Relaxed structures: SrBiSbO6

Hydrostatic pressure was applied to SrBiSbO6. The atoms and the lattice relaxed at each pressure.

SrBiSbO6 (P312), relaxed in PBE (our DFT code):
{"group": "P312", "cell": {"a": 5.5, "c": 5.444}, "sites": [["Bi", "1f", "2/3", "1/3", 0.5], ["O", "6l", 0.015, 0.381, 0.7119], ["Sb", "1d", "1/3", "2/3", 0.5], ["Sr", "1a", 0, 0, 0]]}

SrBiSbO6 (P312), relaxed in PBE+D3 (CP2K):
{"group": "P312", "cell": {"a": 5.554, "c": 5.424}, "sites": [["Bi", "1f", "2/3", "1/3", 0.5], ["O", "6l", 0.0135, 0.3798, 0.7154], ["Sb", "1d", "1/3", "2/3", 0.5], ["Sr", "1a", 0, 0, 0]]}

SrBiSbO6 (P312), at 5 GPa, relaxed in PBEsol (VASP):
{"group": "P312", "cell": {"a": 5.404, "c": 5.143}, "sites": [["Bi", "1f", "2/3", "1/3", 0.5], ["O", "6l", 0.0145, 0.3808, 0.7217], ["Sb", "1d", "1/3", "2/3", 0.5], ["Sr", "1a", 0, 0, 0]]}

SrBiSbO6 (P312), at 5 GPa, relaxed in PBE+D3 (CP2K):
{"group": "P312", "cell": {"a": 5.506, "c": 5.186}, "sites": [["Bi", "1f", "2/3", "1/3", 0.5], ["O", "6l", 0.0133, 0.3802, 0.7237], ["Sb", "1d", "1/3", "2/3", 0.5], ["Sr", "1a", 0, 0, 0]]}

SrBiSbO6 (P312), at 10 GPa, relaxed in PBEsol (VASP):
{"group": "P312", "cell": {"a": 5.375, "c": 4.965}, "sites": [["Bi", "1f", "2/3", "1/3", 0.5], ["O", "6l", 0.0142, 0.3818, 0.7286], ["Sb", "1d", "1/3", "2/3", 0.5], ["Sr", "1a", 0, 0, 0]]}

SrBiSbO6 (P312), at 10 GPa, relaxed in PBE+D3 (CP2K):
{"group": "P312", "cell": {"a": 5.473, "c": 4.988}, "sites": [["Bi", "1f", "2/3", "1/3", 0.5], ["O", "6l", 0.013, 0.3813, 0.7311], ["Sb", "1d", "1/3", "2/3", 0.5], ["Sr", "1a", 0, 0, 0]]}

SrBiSbO6 (P312), at 15 GPa, relaxed in PBEsol (VASP):
{"group": "P312", "cell": {"a": 5.353, "c": 4.815}, "sites": [["Bi", "1f", "2/3", "1/3", 0.5], ["O", "6l", 0.014, 0.3828, 0.7345], ["Sb", "1d", "1/3", "2/3", 0.5], ["Sr", "1a", 0, 0, 0]]}

SrBiSbO6 (P312), at 15 GPa, relaxed in PBE+D3 (CP2K):
{"group": "P312", "cell": {"a": 5.449, "c": 4.821}, "sites": [["Bi", "1f", "2/3", "1/3", 0.5], ["O", "6l", 0.0129, 0.3823, 0.7375], ["Sb", "1d", "1/3", "2/3", 0.5], ["Sr", "1a", 0, 0, 0]]}

SrBiSbO6 (P312), at 20 GPa, relaxed in PBEsol (VASP):
{"group": "P312", "cell": {"a": 5.336, "c": 4.686}, "sites": [["Bi", "1f", "2/3", "1/3", 0.5], ["O", "6l", 0.0138, 0.3836, 0.7397], ["Sb", "1d", "1/3", "2/3", 0.5], ["Sr", "1a", 0, 0, 0]]}

SrBiSbO6 (P312), at 20 GPa, relaxed in PBE (our DFT code):
{"group": "P312", "cell": {"a": 5.365, "c": 4.754}, "sites": [["Bi", "1f", "2/3", "1/3", 0.5], ["O", "6l", 0.0141, 0.3829, 0.7373], ["Sb", "1d", "1/3", "2/3", 0.5], ["Sr", "1a", 0, 0, 0]]}

SrBiSbO6 (P312), at 20 GPa, relaxed in r2SCAN (our DFT code):
{"group": "P312", "cell": {"a": 5.325, "c": 4.721}, "sites": [["Bi", "1f", "2/3", "1/3", 0.5], ["O", "6l", 0.0141, 0.384, 0.7353], ["Sb", "1d", "1/3", "2/3", 0.5], ["Sr", "1a", 0, 0, 0]]}

SrBiSbO6 (P312), at 20 GPa, relaxed in PBE+D3 (CP2K):
{"group": "P312", "cell": {"a": 5.429, "c": 4.682}, "sites": [["Bi", "1f", "2/3", "1/3", 0.5], ["O", "6l", 0.0127, 0.383, 0.7428], ["Sb", "1d", "1/3", "2/3", 0.5], ["Sr", "1a", 0, 0, 0]]}
